Computed properties of Na7Ag2P3 (C2/m)

Na7Ag2P3 was derived from Cu3N (Pm-3m) by replacing N by P, then replacing Cu by Na, then replacing 22.2% of the Na by Ag in an ordered pattern.

r2SCAN: meta-GGA DFT (our DFT code), gave the structure
HSE06: hybrid DFT (our DFT code), relaxed for itself
PBEsol: plane-wave DFT (our DFT code), relaxed for itself

Computing times, on virtual CPUs of a shared AMD EPYC server
Method | k-points | One run
r2SCAN (our DFT code) | 4×4×3 | 86 s on 1 CPU
r2SCAN (VASP) | 4×4×3 | not given
PBEsol (our DFT code) | 4×4×3 | 44 s on 1 CPU
OFR2 (VASP) | 4×4×3 | not given
r2SCAN+SOC (our DFT code) | 4×4×3 | 2.6 min on 2 CPUs
HSE06 (our DFT code) | 4×4×3 | 61 s on 4 CPUs
DD-PBE0 (VASP) | 2×2×2 | not given
One run is the wall time to compute the 12-atom cell from scratch, at fixed geometry with those k-points, plus any analysis of its bands, orbitals and charges, which differs between methods. One run of DD-PBE0 (VASP) leaves out the run for its permittivity.

A machine-learned potential finds that this structure, once disturbed, distorts and gains at least 19 meV per atom. The formation energy's elemental references include orthorhombic P.

The crystal is monoclinic (C2/m). Its primitive cell in extended XYZ format, in Å:
12
Lattice="5.1676 -0.2019 5.7197 0 5.5179 5.5179 -4.4125 -5.1914 5.1914" pbc="T T T"
P -1.955 -2.554 8.072
P 2.895 2.695 8.341
P 2.776 -2.814 8.331
Ag 0.077 2.702 2.815
Ag 0.426 -2.619 8.137
Na 0.252 2.8 8.235
Na -1.378 0.256 13.548
Na 2.835 -0.059 8.336
Na -2.531 0.153 8.114
Na -2.531 -2.596 5.365
Na -1.378 -2.512 10.779
Na 2.835 2.7 11.095

Band gap (eV): r2SCAN gives 0.61, HSE06 gives 0.98, PBEsol gives 0.37
Formation energy (eV/atom): r2SCAN gives −0.264, HSE06 gives −0.250, PBEsol gives −0.159
Volume per atom (Å³): r2SCAN gives 36.69, HSE06 gives 37.07, PBEsol gives 36.19
Bulk modulus (GPa): PBEsol gives 18

In r2SCAN the gap is indirect; the valence edge is mainly P p; the conduction edge is mainly Na s and P s. The hybrid DD-PBE0 in the program VASP disagrees on the band gap, giving 1.48 eV. Local-orbital PBEsol in the program CP2K has no result, as it failed a test of convergence.

At 0 K, PBEsol finds it unstable, with imaginary vibration at the zone centre (down to 42i cm⁻¹).